In7GaAsSb7 (Cm)

The starting structure is that of InSb (F-43m), with 1/8 of the In replaced by Ga and 1/8 of the Sb replaced by As in one ordered arrangement.

PBEsol: plane-wave DFT, gave the structure
PET-OMat-S: machine-learned potential, relaxed for itself
r2SCAN: meta-GGA DFT, relaxed for itself

Computing times, on virtual CPUs of a shared Intel Xeon (Granite Rapids) server
Method | k-points | One run
PBEsol | 7×4×2 | 3.4 min on 4 CPUs
r2SCAN | 7×4×2 | 3 min on 4 CPUs
PET-OMat-S | n/a | under 1 s on 1 CPU
One run is the wall time to compute the 16-atom cell from scratch, at fixed geometry with those k-points, plus any analysis of its bands, orbitals and charges, which differs between methods.

Formation energy (eV/atom): PBEsol gives −0.084, PET-OMat-S gives −0.122, r2SCAN gives −0.247
Volume per atom (Å³): PBEsol gives 32.96, PET-OMat-S gives 34.75, r2SCAN gives 33.50
Bulk modulus (GPa): PET-OMat-S gives 38

It has no band gap in PBEsol.

At 0 K, PET-OMat-S finds no imaginary vibration in a supercell of 64 atoms.

Monoclinic, Cm (No. 8), with a = 29.695 Å, b = 4.538 Å, c = 7.857 Å, β = 95.1°
Ga 2a (0.9948, 0, 0.997)
As 2a (0.9109, 0, 0.972)
In 2a (0.5005, 0, 0.501), 2a (0.8781, 0, 0.644), 2a (0.2466, 0, 0.748), 2a (0.6209, 0, 0.881), 2a (0.3807, 0, 0.112), 2a (0.7549, 0, 0.252), 2a (0.1237, 0, 0.366)
Sb 2a (0.4060, 0, 0.469), 2a (0.2852, 0, 0.087), 2a (0.6595, 0, 0.219), 2a (0.0286, 0, 0.326), 2a (0.7826, 0, 0.602), 2a (0.1516, 0, 0.717), 2a (0.5254, 0, 0.858)

Ga has 1 As at 2.48 and 3 Sb at 2.68 to 2.71 Å.